Crystal record: Mg2PtO4 (Cmmm)

This crystal was built from Ca2PtO4 (Cmmm; itself a constructed crystal) by replacing Ca by Mg.

VASP relaxed the cell in HSE06, with PBE PAW potentials (O, Mg, Pt), a 520 eV cutoff, Gaussian smearing of 0.02 eV, 25% exact exchange screened at 0.2 1/Å, and energies, forces and stresses corrected to twice the k-points along each axis by r2SCAN's change. That geometry also served for TASK (GPAW). A copy was also relaxed with r2SCAN (VASP) and the machine-learned potential MACE-MPA-0.

Computing times, on virtual CPUs of a shared Intel Xeon server
Method | k-points | One run
HSE06 (VASP) | 3×3×5 | not given
r2SCAN (VASP) | 5×5×8 | not given
TASK (GPAW) | 5×5×8 | 5.8 min on 2 CPUs
B1WC (VASP) | 3×3×4 | not given
HSE06+BSE (VASP) | 6×6×10 | not given
MACE-MPA-0 | n/a | under 1 s on 1 CPU
One run is the wall time to compute the 7-atom cell from scratch, at fixed geometry with those k-points, plus any analysis of its bands, orbitals and charges, which differs between methods. Semilocal runs correct the energies, forces and stresses of HSE06 (VASP) for a coarse k-mesh, and a single run's time leaves them out. The time of a method with +BSE in its name includes its semilocal bands and screening, but not the run whose gap it borrows.

Spin-orbit coupling is left out of the properties listed below, though the crystal holds Pt. TASK is a meta-GGA for band gaps, whose exchange depends strongly on the kinetic energy density, with LDA correlation. The HSE06 k-mesh is coarse, which can put its gap about 0.05 eV off.

The crystal is orthorhombic (Cmmm). Its primitive cell in extended XYZ format, in Å:
7
Lattice="2.9825 -4.2606 0 2.9825 4.2606 0 0 0 3.0373" pbc="T T T"
O 1.67 0 0
O 4.295 0 0
O 2.982 -2.015 1.519
O 2.982 2.015 1.519
Mg 1.491 2.13 0
Mg 1.491 -2.13 0
Pt 2.982 0 1.519

Mg has 6 O at 2.13 to 2.14 Å; Pt has 6 O at 2.01 Å.

Property | Method and value
Band gap (eV) | HSE06 gives 3.77, r2SCAN gives 2.26, TASK gives 2.66
Formation energy (eV/atom) | HSE06 gives −1.896, r2SCAN gives −2.034, MACE-MPA-0 gives −1.953
Volume per atom (Å³) | HSE06 gives 11.03, r2SCAN gives 11.02, MACE-MPA-0 gives 11.51
Bulk modulus (GPa) | MACE-MPA-0 gives 109
Harmonic-mean electron mass (m_e) | TASK gives 1.163
Harmonic-mean hole mass (m_e) | r2SCAN gives 1.63, TASK gives 1.81

Excitons were added by the Bethe-Salpeter equation (HSE06+BSE, in VASP), on r2SCAN bands moved rigidly to the gap of HSE06. In tests, such excitons' binding energies lay 10 to 90% above those of published calculations. The ions are held still. In a polar crystal their screening weakens the real binding, at times severalfold if it is well under 1 eV. In HSE06+BSE, the lowest direct exciton's binding energy is 1.47 eV. The binding energy counts from the smallest direct gap, and that exciton is dark or weak.

A sample of this composition has been made, with a cell that fits Fd-3m (Muller et al., 1969).

At 0 K, PBEsol in the program Quantum ESPRESSO finds no imaginary vibration at the zone centre.